Relaxed structures: HfCoGe2

In HfCoGe2, every Co atom was replaced by Ni, Ir or Pt. Each began in the structure of HfCoGe2, and the atoms and the lattice relaxed within its symmetry.

HfCoGe2 (P4/nmm), relaxed in LDA (VASP):
{"group": "P4/nmm", "origin": 2, "cell": {"a": 3.751, "c": 8.544}, "sites": [["Co", "2a", 0.25, 0.75, 0], ["Ge", "2b", 0.25, 0.75, 0.5], ["Ge", "2c", 0.25, 0.25, 0.1628], ["Hf", "2c", 0.25, 0.25, 0.752]]}

HfCoGe2 (P4/nmm), relaxed in mBEEF (VASP):
{"group": "P4/nmm", "origin": 2, "cell": {"a": 3.756, "c": 8.585}, "sites": [["Co", "2a", 0.25, 0.75, 0], ["Ge", "2b", 0.25, 0.75, 0.5], ["Ge", "2c", 0.25, 0.25, 0.162], ["Hf", "2c", 0.25, 0.25, 0.7512]]}

HfCoGe2 (P4/nmm), relaxed in WC (SIESTA):
{"group": "P4/nmm", "origin": 2, "cell": {"a": 3.794, "c": 8.636}, "sites": [["Co", "2a", 0.25, 0.75, 0], ["Ge", "2b", 0.25, 0.75, 0.5], ["Ge", "2c", 0.25, 0.25, 0.1638], ["Hf", "2c", 0.25, 0.25, 0.7518]]}

HfNiGe2 (P4/nmm), relaxed in HSE06 (our DFT code):
{"group": "P4/nmm", "origin": 2, "cell": {"a": 3.836, "c": 8.616}, "sites": [["Ge", "2b", 0.25, 0.75, 0.5], ["Ge", "2c", 0.25, 0.25, 0.16], ["Hf", "2c", 0.25, 0.25, 0.7507], ["Ni", "2a", 0.25, 0.75, 0]]}

HfIrGe2 (P4/nmm), relaxed in PBEsol (our DFT code):
{"group": "P4/nmm", "origin": 2, "cell": {"a": 3.927, "c": 8.652}, "sites": [["Ge", "2b", 0.25, 0.75, 0.5], ["Ge", "2c", 0.25, 0.25, 0.1854], ["Hf", "2c", 0.25, 0.25, 0.7498], ["Ir", "2a", 0.25, 0.75, 0]]}

HfIrGe2 (P4/nmm), relaxed in HSE06 (our DFT code):
{"group": "P4/nmm", "origin": 2, "cell": {"a": 3.94, "c": 8.744}, "sites": [["Ge", "2b", 0.25, 0.75, 0.5], ["Ge", "2c", 0.25, 0.25, 0.1794], ["Hf", "2c", 0.25, 0.25, 0.7484], ["Ir", "2a", 0.25, 0.75, 0]]}

HfPtGe2 (P4/nmm), relaxed in PBEsol (our DFT code):
{"group": "P4/nmm", "origin": 2, "cell": {"a": 3.873, "c": 8.907}, "sites": [["Ge", "2b", 0.25, 0.75, 0.5], ["Ge", "2c", 0.25, 0.25, 0.2002], ["Hf", "2c", 0.25, 0.25, 0.7399], ["Pt", "2a", 0.25, 0.75, 0]]}

HfPtGe2 (P4/nmm), relaxed in LDA (VASP):
{"group": "P4/nmm", "origin": 2, "cell": {"a": 3.852, "c": 8.855}, "sites": [["Ge", "2b", 0.25, 0.75, 0.5], ["Ge", "2c", 0.25, 0.25, 0.2016], ["Hf", "2c", 0.25, 0.25, 0.7403], ["Pt", "2a", 0.25, 0.75, 0]]}

HfPtGe2 (P4/nmm), relaxed in mBEEF (VASP):
{"group": "P4/nmm", "origin": 2, "cell": {"a": 3.845, "c": 8.851}, "sites": [["Ge", "2b", 0.25, 0.75, 0.5], ["Ge", "2c", 0.25, 0.25, 0.1988], ["Hf", "2c", 0.25, 0.25, 0.7401], ["Pt", "2a", 0.25, 0.75, 0]]}

HfPtGe2 (P4/nmm), relaxed in HSE06 (our DFT code):
{"group": "P4/nmm", "origin": 2, "cell": {"a": 3.895, "c": 8.98}, "sites": [["Ge", "2b", 0.25, 0.75, 0.5], ["Ge", "2c", 0.25, 0.25, 0.1938], ["Hf", "2c", 0.25, 0.25, 0.7386], ["Pt", "2a", 0.25, 0.75, 0]]}

HfPtGe2 (P4/nmm), relaxed in WC (SIESTA):
{"group": "P4/nmm", "origin": 2, "cell": {"a": 3.894, "c": 8.931}, "sites": [["Ge", "2b", 0.25, 0.75, 0.5], ["Ge", "2c", 0.25, 0.25, 0.203], ["Hf", "2c", 0.25, 0.25, 0.7421], ["Pt", "2a", 0.25, 0.75, 0]]}

HfPtGe2 (P4/nmm), held on the lattice of HfCoGe2, relaxed in r2SCAN (our DFT code):
{"group": "P4/nmm", "origin": 2, "cell": {"a": 3.773, "c": 8.773}, "sites": [["Ge", "2b", 0.25, 0.75, 0.5], ["Ge", "2c", 0.25, 0.25, 0.2034], ["Hf", "2c", 0.25, 0.25, 0.7365], ["Pt", "2a", 0.25, 0.75, 0]]}

HfPtGe2 (P4/nmm), held on the lattice of HfCoGe2, relaxed in PBEsol (our DFT code):
{"group": "P4/nmm", "origin": 2, "cell": {"a": 3.768, "c": 8.63}, "sites": [["Ge", "2b", 0.25, 0.75, 0.5], ["Ge", "2c", 0.25, 0.25, 0.2081], ["Hf", "2c", 0.25, 0.25, 0.7382], ["Pt", "2a", 0.25, 0.75, 0]]}

HfPtGe2 (P4/nmm), held on the lattice of HfCoGe2, relaxed in HSE06 (our DFT code):
{"group": "P4/nmm", "origin": 2, "cell": {"a": 3.782, "c": 8.721}, "sites": [["Ge", "2b", 0.25, 0.75, 0.5], ["Ge", "2c", 0.25, 0.25, 0.2032], ["Hf", "2c", 0.25, 0.25, 0.7374], ["Pt", "2a", 0.25, 0.75, 0]]}
